Crystal record: Hf2Ti3NbN6 (Cm)

Hf2Ti3NbN6 was built from Hf2Ti3VN6 (Cm; itself made from TiN by substitution) by replacing V by Nb.

We optimised the atoms and lattice with plane-wave PBEsol, keeping the symmetry. For comparison we relaxed it with the machine-learned potential SevenNet-0 and r2SCAN.

Computing times, on virtual CPUs of a shared Intel Xeon (Granite Rapids) server
Method | k-points | One run
PBEsol | 11×6×11 | 3 min on 4 CPUs
r2SCAN | 11×6×11 | 1.7 min on 6 CPUs
SevenNet-0 | n/a | under 1 s on 1 CPU
One run is the wall time to compute the 12-atom cell from scratch, at fixed geometry with those k-points, plus any analysis of its bands, orbitals and charges, which differs between methods.

The density of states is a broadened average over interpolated bands, and can be 20% or more from the value at the Fermi level itself.

The crystal is monoclinic (Cm). Its primitive cell in extended XYZ format, in Å:
12
Lattice="0 3.0683 0 -6.1436 0 -0.0047 1.5602 -1.5341 6.5346" pbc="T T T"
N -4.642 1.534 4.357
N -3.004 0 2.113
N -4.573 1.534 0.004
N -1.592 1.534 0.01
N -1.442 1.534 4.36
N -0.036 0 2.207
Ti -1.552 1.534 2.251
Ti -1.498 1.534 6.472
Ti -0.053 0 4.345
Nb -2.986 0 4.348
Hf 1.52 1.534 6.511
Hf -4.571 1.534 2.204

Property | Method and value
Formation energy (eV/atom) | PBEsol gives −1.773, SevenNet-0 gives −1.668, r2SCAN gives −1.787
Volume per atom (Å³) | PBEsol gives 10.26, SevenNet-0 gives 10.62, r2SCAN gives 10.48
Bulk modulus (GPa) | SevenNet-0 gives 277
Density of states within 0.4 eV of E_F (states/eV per atom) | PBEsol gives 0.37, r2SCAN gives 0.36

It has no band gap in PBEsol.

At 0 K, SevenNet-0 finds no imaginary vibration in a supercell of 24 atoms.